Relaxed structures: Ni9Ga3C

In Ni9Ga3C, every Ga atom was replaced by Al or In. Each began in the structure of Ni9Ga3C, and the atoms and the lattice relaxed within its symmetry.

Ni9Al3C (P4/mmm), relaxed in PBE (Quantum ESPRESSO):
{"group": "P4/mmm", "cell": {"a": 3.708, "c": 10.538}, "sites": [["Al", "1b", 0, 0, 0.5], ["Al", "2g", 0, 0, 0.1852], ["C", "1c", 0.5, 0.5, 0], ["Ni", "1d", 0.5, 0.5, 0.5], ["Ni", "2f", 0, 0.5, 0], ["Ni", "2h", 0.5, 0.5, 0.1761], ["Ni", "4i", 0, 0.5, 0.3399]]}

Ni9Al3C (P4/mmm), held on the lattice of Ni9Ga3C, relaxed in PBE (Quantum ESPRESSO):
{"group": "P4/mmm", "cell": {"a": 3.719, "c": 10.604}, "sites": [["Al", "1b", 0, 0, 0.5], ["Al", "2g", 0, 0, 0.1855], ["C", "1c", 0.5, 0.5, 0], ["Ni", "1d", 0.5, 0.5, 0.5], ["Ni", "2f", 0, 0.5, 0], ["Ni", "2h", 0.5, 0.5, 0.1755], ["Ni", "4i", 0, 0.5, 0.3397]]}
